Crystal record: CaLa3Au2Si2 (P1)

This crystal was modelled from Ca2PtSi (P21/m) by replacing 75% of the Ca by La in an ordered pattern, then rearranging the La and Ca atoms into a pattern of space group P1, then replacing Pt by Au.

Method
r2SCAN: meta-GGA DFT (our DFT code), gave the structure
HSE06: hybrid DFT (our DFT code), at the r2SCAN geometry
PBEsol: plane-wave DFT (our DFT code), relaxed for itself
SevenNet-l3i5: machine-learned potential, relaxed for itself

Computing times, on virtual CPUs of a shared AMD EPYC server
Method | k-points | One run
r2SCAN (our DFT code) | 5×5×4 | 2.5 min on 4 CPUs
PBEsol (our DFT code) | 5×5×4 | 2.9 min on 2 CPUs
r2SCAN+rVV10 (our DFT code) | 5×5×4 | 2.6 min on 2 CPUs
HSE06 (our DFT code) | 5×5×4 | 2.6 min on 12 CPUs
SevenNet-l3i5 | n/a | under 1 s on 1 CPU
One run is the wall time to compute the 16-atom cell from scratch, at fixed geometry with those k-points, plus any analysis of its bands, orbitals and charges, which differs between methods.

HSE06 tends to make a metal's bands too wide and its moments too large, so a GGA is often nearer to measurement. The density of states is a broadened average over interpolated bands, and can be 20% or more from the value at the Fermi level itself.

Properties
Method | Formation energy (eV/atom) | Volume per atom (Å³) | Density of states within 0.4 eV of E_F (states/eV per atom)
r2SCAN | −0.783 | 26.89 | 0.69
HSE06 | n/a | n/a | 0.56
PBEsol | −0.700 | 25.68 | 0.80
SevenNet-l3i5 | −0.757 | 27.04 | n/a

It has no band gap in r2SCAN. It has none in HSE06 either. r2SCAN in the program GPAW has no result, as it didn't converge within the allowed steps.

Structure
The crystal is triclinic, P1 (No. 1), with a = 7.544 Å, b = 7.547 Å, c = 8.482 Å, α = 73.5°, β = 73.5°, γ = 72.0°. Its sites are Si (0.798, 0.545, 0.289), (0.293, 0.049, 0.287), (0.702, 0.955, 0.712), (0.207, 0.453, 0.706); La (0.515, 0.263, 0.423), (0.014, 0.763, 0.425), (0.982, 0.230, 0.576), (0.512, 0.271, 0.928), (0.991, 0.242, 0.060), (0.493, 0.744, 0.062); Ca (0.484, 0.737, 0.574), (0.020, 0.762, 0.932); Au (0.301, 0.045, 0.784), (0.802, 0.558, 0.784), (0.201, 0.454, 0.210), (0.701, 0.948, 0.212).